Crystal record: CdPbZn2Se2S2 (Pm)

This crystal was built from CdHgZn2S4 (Pm; itself made from CdS by substitution) by replacing Hg by Pb, then making a 1 + 1 superlattice of S and Se (010) planes (on the ordered crystal's own axes).

PBE: plane-wave DFT (VASP), gave the structure
HSE06@PBE: hybrid DFT (GPAW), at the PBE geometry
SevenNet-0+D3(BJ): machine-learned potential, relaxed for itself

Computing times, on virtual CPUs of a shared server
Method | k-points | One run
PBE (VASP) | 7×4×4 | not given
SCAN (GPAW) | 7×4×4 | 4.9 min on 8 CPUs
HSE06@PBE (GPAW) | 4×2×2 | 2.7 min on 2 CPUs
SevenNet-0+D3(BJ) | n/a | under 1 s on 1 CPU
One run is the wall time to compute the 8-atom cell from scratch, at fixed geometry with those k-points, plus any analysis of its bands, orbitals and charges, which differs between methods.

Spin-orbit coupling is left out of the properties listed below, though the crystal holds Pb. The formation energy's elemental references include the S8 molecule.

data_CdPbZn2Se2S2
_symmetry_space_group_name_H-M 'Pm'
_symmetry_Int_Tables_number 6
_cell_length_a 6.629
_cell_length_b 4.161
_cell_length_c 7.747
_cell_angle_alpha 90
_cell_angle_beta 91.14
_cell_angle_gamma 90
loop_
_atom_site_label
_atom_site_fract_x
_atom_site_fract_y
_atom_site_fract_z
Se1 0.8584 0.5 0.2147
S1 0.3628 0 0.3161
S2 0.8882 0 0.6167
Se2 0.4248 0.5 0.8515
Zn1 0.4892 0.5 0.19
Zn2 0.0049 0 0.3353
Cd1 0.5008 0 0.6379
Pb1 0.9789 0.5 0.8379

At 0 K, SevenNet-0+D3(BJ) finds it unstable against strain.

Band gap (eV): PBE gives 0.32, HSE06@PBE gives 0.97
Formation energy (eV/atom): PBE gives −0.567, SevenNet-0+D3(BJ) gives −0.597
Volume per atom (Å³): PBE gives 26.71, SevenNet-0+D3(BJ) gives 25.44
Harmonic-mean electron mass (m_e): PBE gives 0.179
Harmonic-mean hole mass (m_e): PBE gives 0.59

In PBE the gap is indirect; the valence edge is mainly Se p and S p.